Relaxed structures: ZnSiP2

In ZnSiP2, a fraction x of the P atoms was replaced by As. Every composition used one cell of 8 atoms with 4 of these sites, and the atoms and the lattice relaxed.

ZnSiP2 (I-42d), relaxed in PBEsol (VASP):
{"group": "I-42d", "cell": {"a": 5.356, "c": 10.448}, "sites": [["P", "8d", 0.2352, 0.75, 0.625], ["Si", "4b", 0, 0, 0.5], ["Zn", "4a", 0, 0, 0]]}

ZnSiP2 (I-42d), relaxed in mBEEF (VASP):
{"group": "I-42d", "cell": {"a": 5.369, "c": 10.474}, "sites": [["P", "8d", 0.2301, 0.75, 0.625], ["Si", "4b", 0, 0, 0.5], ["Zn", "4a", 0, 0, 0]]}

ZnSiP2 (I-42d), relaxed in LDA (SIESTA):
{"group": "I-42d", "cell": {"a": 5.335, "c": 10.42}, "sites": [["P", "8d", 0.2365, 0.75, 0.625], ["Si", "4b", 0, 0, 0.5], ["Zn", "4a", 0, 0, 0]]}

Zn2Si2AsP3 (C2), relaxed in PBEsol (VASP):
{"group": "C2", "cell": {"a": 11.845, "b": 5.404, "c": 5.424, "beta": 116.9}, "sites": [["As", "2b", 0, 0.8655, 0.5], ["P", "2a", 0, 0.3875, 0], ["P", "4c", 0.2498, 0.3724, 0.7661], ["Si", "4c", 0.1269, 0.6183, 0.8824], ["Zn", "4c", 0.1291, 0.1327, 0.3698]]}

ZnSiAsP (I212121), relaxed in PBEsol (VASP):
{"group": "I2_12_12_1", "cell": {"a": 5.449, "b": 5.491, "c": 10.697}, "sites": [["As", "4a", 0.2431, 0, 0.25], ["P", "4b", 0.25, 0.482, 0], ["Si", "4c", 0, 0.25, 0.1212], ["Zn", "4c", 0, 0.25, 0.6167]]}

ZnSiAsP (I212121), relaxed in mBEEF (VASP):
{"group": "I2_12_12_1", "cell": {"a": 5.468, "b": 5.501, "c": 10.704}, "sites": [["As", "4a", 0.2364, 0, 0.25], ["P", "4b", 0.25, 0.4781, 0], ["Si", "4c", 0, 0.25, 0.1204], ["Zn", "4c", 0, 0.25, 0.6197]]}

ZnSiAsP (I212121), relaxed in LDA (SIESTA):
{"group": "I2_12_12_1", "cell": {"a": 5.432, "b": 5.472, "c": 10.66}, "sites": [["As", "4a", 0.2434, 0, 0.25], ["P", "4b", 0.25, 0.4831, 0], ["Si", "4c", 0, 0.25, 0.1211], ["Zn", "4c", 0, 0.25, 0.6166]]}

Zn2Si2As3P (C2), relaxed in PBEsol (VASP):
{"group": "C2", "cell": {"a": 12.101, "b": 5.544, "c": 5.523, "beta": 116.78}, "sites": [["As", "2a", 0, 0.6123, 0], ["As", "4c", 0.2499, 0.1224, 0.2585], ["P", "2b", 0, 0.1408, 0.5], ["Si", "4c", 0.1231, 0.3682, 0.3788], ["Zn", "4c", 0.1209, 0.8829, 0.8612]]}

Zn2Si2As3P (C2), relaxed in mBEEF (VASP):
{"group": "C2", "cell": {"a": 12.088, "b": 5.582, "c": 5.563, "beta": 117.14}, "sites": [["As", "2a", 0, 0.6057, 0], ["As", "4c", 0.2499, 0.1245, 0.2634], ["P", "2b", 0, 0.1459, 0.5], ["Si", "4c", 0.1234, 0.3688, 0.3803], ["Zn", "4c", 0.1201, 0.8809, 0.8645]]}

Zn2Si2As3P (C2), relaxed in HSE06 (VASP):
{"group": "C2", "cell": {"a": 12.113, "b": 5.576, "c": 5.554, "beta": 116.9}, "sites": [["As", "2a", 0, 0.6071, 0], ["As", "4c", 0.2499, 0.1227, 0.2641], ["P", "2b", 0, 0.1455, 0.5], ["Si", "4c", 0.123, 0.3686, 0.3787], ["Zn", "4c", 0.1215, 0.8824, 0.863]]}

ZnSiAs2 (I-42d), relaxed in PBEsol (VASP):
{"group": "I-42d", "cell": {"a": 5.594, "c": 10.931}, "sites": [["As", "8d", 0.2396, 0.75, 0.625], ["Si", "4b", 0, 0, 0.5], ["Zn", "4a", 0, 0, 0]]}

ZnSiAs2 (I-42d), relaxed in mBEEF (VASP):
{"group": "I-42d", "cell": {"a": 5.622, "c": 10.902}, "sites": [["As", "8d", 0.2345, 0.75, 0.625], ["Si", "4b", 0, 0, 0.5], ["Zn", "4a", 0, 0, 0]]}

ZnSiAs2 (I-42d), relaxed in LDA (SIESTA):
{"group": "I-42d", "cell": {"a": 5.581, "c": 10.885}, "sites": [["As", "8d", 0.2399, 0.75, 0.625], ["Si", "4b", 0, 0, 0.5], ["Zn", "4a", 0, 0, 0]]}
